Relaxed structures: Sc2InS

A uniaxial stress strained Sc2InS along [1-100]. Positive strain is tensile. Indices refer to the conventional cell of the ordered crystal (R-3m). The atoms and the rest of the lattice relaxed, so that the only stress is the imposed one.

Sc2InS (R-3m), relaxed in AM05 (VASP):
{"group": "R-3m", "cell": {"a": 3.524, "c": 22.635}, "sites": [["In", "3a", 0, 0, 0], ["S", "3b", 0, 0, 0.5], ["Sc", "6c", 0, 0, 0.2317]]}

Sc2InS (R-3m), relaxed in r2SCAN+D3(BJ)-ATM (our DFT code):
{"group": "R-3m", "cell": {"a": 3.554, "c": 22.601}, "sites": [["In", "3a", 0, 0, 0], ["S", "3b", 0, 0, 0.5], ["Sc", "6c", 0, 0, 0.2327]]}

Sc2InS (R-3m), relaxed in LDA (CP2K):
{"group": "R-3m", "cell": {"a": 3.496, "c": 22.175}, "sites": [["In", "3a", 0, 0, 0], ["S", "3b", 0, 0, 0.5], ["Sc", "6c", 0, 0, 0.2319]]}

Sc2InS (R-3m), -3% uniaxial strain along [1-100], relaxed in r2SCAN (our DFT code):
{"group": "C2/m", "cell": {"a": 6.001, "b": 3.596, "c": 7.926, "beta": 105.56}, "sites": [["In", "2a", 0, 0, 0], ["S", "2d", 0, 0.5, 0.5], ["Sc", "4i", 0.2333, 0, 0.6982]]}

Sc2InS (R-3m), -3% uniaxial strain along [1-100], relaxed in PBEsol (our DFT code):
{"group": "C2/m", "cell": {"a": 5.922, "b": 3.551, "c": 7.875, "beta": 105.54}, "sites": [["In", "2a", 0, 0, 0], ["S", "2d", 0, 0.5, 0.5], ["Sc", "4i", 0.2324, 0, 0.696]]}

Sc2InS (R-3m), -3% uniaxial strain along [1-100], relaxed in r2SCAN+D3(BJ)-ATM (our DFT code):
{"group": "C2/m", "cell": {"a": 5.971, "b": 3.579, "c": 7.899, "beta": 105.59}, "sites": [["In", "2a", 0, 0, 0], ["S", "2d", 0, 0.5, 0.5], ["Sc", "4i", 0.2335, 0, 0.6987]]}

Sc2InS (R-3m), -3% uniaxial strain along [1-100], relaxed in HSE06 (our DFT code):
{"group": "C2/m", "cell": {"a": 5.995, "b": 3.588, "c": 7.909, "beta": 105.62}, "sites": [["In", "2a", 0, 0, 0], ["S", "2d", 0, 0.5, 0.5], ["Sc", "4i", 0.2333, 0, 0.6966]]}

Sc2InS (R-3m), -3% uniaxial strain along [1-100], relaxed in LDA (CP2K):
{"group": "C2/m", "cell": {"a": 5.874, "b": 3.523, "c": 7.755, "beta": 105.69}, "sites": [["In", "2a", 0, 0, 0], ["S", "2d", 0, 0.5, 0.5], ["Sc", "4i", 0.2326, 0, 0.6965]]}

Sc2InS (R-3m), -1.5% uniaxial strain along [1-100], relaxed in r2SCAN (our DFT code):
{"group": "C2/m", "cell": {"a": 6.094, "b": 3.583, "c": 7.881, "beta": 105.38}, "sites": [["In", "2a", 0, 0, 0], ["S", "2d", 0, 0.5, 0.5], ["Sc", "4i", 0.2328, 0, 0.6978]]}

Sc2InS (R-3m), -1.5% uniaxial strain along [1-100], relaxed in PBEsol (our DFT code):
{"group": "C2/m", "cell": {"a": 6.014, "b": 3.537, "c": 7.83, "beta": 105.32}, "sites": [["In", "2a", 0, 0, 0], ["S", "2d", 0, 0.5, 0.5], ["Sc", "4i", 0.232, 0, 0.6956]]}

Sc2InS (R-3m), -1.5% uniaxial strain along [1-100], relaxed in r2SCAN+D3(BJ)-ATM (our DFT code):
{"group": "C2/m", "cell": {"a": 6.063, "b": 3.565, "c": 7.854, "beta": 105.38}, "sites": [["In", "2a", 0, 0, 0], ["S", "2d", 0, 0.5, 0.5], ["Sc", "4i", 0.233, 0, 0.6983]]}

Sc2InS (R-3m), -1.5% uniaxial strain along [1-100], relaxed in HSE06 (our DFT code):
{"group": "C2/m", "cell": {"a": 6.088, "b": 3.576, "c": 7.862, "beta": 105.4}, "sites": [["In", "2a", 0, 0, 0], ["S", "2d", 0, 0.5, 0.5], ["Sc", "4i", 0.2324, 0, 0.6961]]}

Sc2InS (R-3m), -1.5% uniaxial strain along [1-100], relaxed in LDA (CP2K):
{"group": "C2/m", "cell": {"a": 5.965, "b": 3.508, "c": 7.709, "beta": 105.45}, "sites": [["In", "2a", 0, 0, 0], ["S", "2d", 0, 0.5, 0.5], ["Sc", "4i", 0.2322, 0, 0.6961]]}

Sc2InS (R-3m), +1.5% uniaxial strain along [1-100], relaxed in r2SCAN (our DFT code):
{"group": "C2/m", "cell": {"a": 6.28, "b": 3.562, "c": 7.788, "beta": 105.16}, "sites": [["In", "2a", 0, 0, 0], ["S", "2d", 0, 0.5, 0.5], ["Sc", "4i", 0.2323, 0, 0.6974]]}

Sc2InS (R-3m), +1.5% uniaxial strain along [1-100], relaxed in PBEsol (our DFT code):
{"group": "C2/m", "cell": {"a": 6.197, "b": 3.515, "c": 7.738, "beta": 105.04}, "sites": [["In", "2a", 0, 0, 0], ["S", "2d", 0, 0.5, 0.5], ["Sc", "4i", 0.2316, 0, 0.695]]}

Sc2InS (R-3m), +1.5% uniaxial strain along [1-100], relaxed in r2SCAN+D3(BJ)-ATM (our DFT code):
{"group": "C2/m", "cell": {"a": 6.248, "b": 3.544, "c": 7.761, "beta": 105.13}, "sites": [["In", "2a", 0, 0, 0], ["S", "2d", 0, 0.5, 0.5], ["Sc", "4i", 0.2324, 0, 0.698]]}

Sc2InS (R-3m), +1.5% uniaxial strain along [1-100], relaxed in HSE06 (our DFT code):
{"group": "C2/m", "cell": {"a": 6.273, "b": 3.557, "c": 7.77, "beta": 105.18}, "sites": [["In", "2a", 0, 0, 0], ["S", "2d", 0, 0.5, 0.5], ["Sc", "4i", 0.2316, 0, 0.6957]]}

Sc2InS (R-3m), +1.5% uniaxial strain along [1-100], relaxed in LDA (CP2K):
{"group": "C2/m", "cell": {"a": 6.147, "b": 3.486, "c": 7.616, "beta": 105.15}, "sites": [["In", "2a", 0, 0, 0], ["S", "2d", 0, 0.5, 0.5], ["Sc", "4i", 0.2317, 0, 0.6955]]}

Sc2InS (R-3m), +3% uniaxial strain along [1-100], relaxed in r2SCAN (our DFT code):
{"group": "C2/m", "cell": {"a": 6.372, "b": 3.553, "c": 7.742, "beta": 105.13}, "sites": [["In", "2a", 0, 0, 0], ["S", "2d", 0, 0.5, 0.5], ["Sc", "4i", 0.2321, 0, 0.6973]]}

Sc2InS (R-3m), +3% uniaxial strain along [1-100], relaxed in PBEsol (our DFT code):
{"group": "C2/m", "cell": {"a": 6.289, "b": 3.506, "c": 7.69, "beta": 104.95}, "sites": [["In", "2a", 0, 0, 0], ["S", "2d", 0, 0.5, 0.5], ["Sc", "4i", 0.2314, 0, 0.6947]]}

Sc2InS (R-3m), +3% uniaxial strain along [1-100], relaxed in AM05 (VASP):
{"group": "C2/m", "cell": {"a": 6.287, "b": 3.505, "c": 7.721, "beta": 104.88}, "sites": [["In", "2a", 0, 0, 0], ["S", "2d", 0, 0.5, 0.5], ["Sc", "4i", 0.2313, 0, 0.6946]]}

Sc2InS (R-3m), +3% uniaxial strain along [1-100], relaxed in r2SCAN+D3(BJ)-ATM (our DFT code):
{"group": "C2/m", "cell": {"a": 6.34, "b": 3.535, "c": 7.714, "beta": 105.06}, "sites": [["In", "2a", 0, 0, 0], ["S", "2d", 0, 0.5, 0.5], ["Sc", "4i", 0.2322, 0, 0.6979]]}

Sc2InS (R-3m), +3% uniaxial strain along [1-100], relaxed in HSE06 (our DFT code):
{"group": "C2/m", "cell": {"a": 6.366, "b": 3.548, "c": 7.733, "beta": 105.16}, "sites": [["In", "2a", 0, 0, 0], ["S", "2d", 0, 0.5, 0.5], ["Sc", "4i", 0.2315, 0, 0.6958]]}

Sc2InS (R-3m), +3% uniaxial strain along [1-100], relaxed in LDA (CP2K):
{"group": "C2/m", "cell": {"a": 6.238, "b": 3.477, "c": 7.57, "beta": 105.06}, "sites": [["In", "2a", 0, 0, 0], ["S", "2d", 0, 0.5, 0.5], ["Sc", "4i", 0.2316, 0, 0.6953]]}

Sc2InS (R-3m), +3% uniaxial strain along [1-100], other dimensions held, relaxed in r2SCAN (our DFT code):
{"group": "C2/m", "cell": {"a": 6.372, "b": 3.572, "c": 7.852, "beta": 105.7}, "sites": [["In", "2a", 0, 0, 0], ["S", "2d", 0, 0.5, 0.5], ["Sc", "4i", 0.2331, 0, 0.6964]]}

Sc2InS (R-3m), +3% uniaxial strain along [1-100], other dimensions held, relaxed in PBEsol (our DFT code):
{"group": "C2/m", "cell": {"a": 6.289, "b": 3.525, "c": 7.801, "beta": 105.59}, "sites": [["In", "2a", 0, 0, 0], ["S", "2d", 0, 0.5, 0.5], ["Sc", "4i", 0.2326, 0, 0.6938]]}

Sc2InS (R-3m), +3% uniaxial strain along [1-100], other dimensions held, relaxed in r2SCAN+D3(BJ)-ATM (our DFT code):
{"group": "C2/m", "cell": {"a": 6.34, "b": 3.554, "c": 7.825, "beta": 105.67}, "sites": [["In", "2a", 0, 0, 0], ["S", "2d", 0, 0.5, 0.5], ["Sc", "4i", 0.2333, 0, 0.697]]}

Sc2InS (R-3m), +3% uniaxial strain along [1-100], other dimensions held, relaxed in HSE06 (our DFT code):
{"group": "C2/m", "cell": {"a": 6.366, "b": 3.568, "c": 7.828, "beta": 105.73}, "sites": [["In", "2a", 0, 0, 0], ["S", "2d", 0, 0.5, 0.5], ["Sc", "4i", 0.2326, 0, 0.6948]]}

Sc2InS (R-3m), +3% uniaxial strain along [1-100], other dimensions held, relaxed in LDA (CP2K):
{"group": "C2/m", "cell": {"a": 6.238, "b": 3.496, "c": 7.679, "beta": 105.71}, "sites": [["In", "2a", 0, 0, 0], ["S", "2d", 0, 0.5, 0.5], ["Sc", "4i", 0.2328, 0, 0.6944]]}
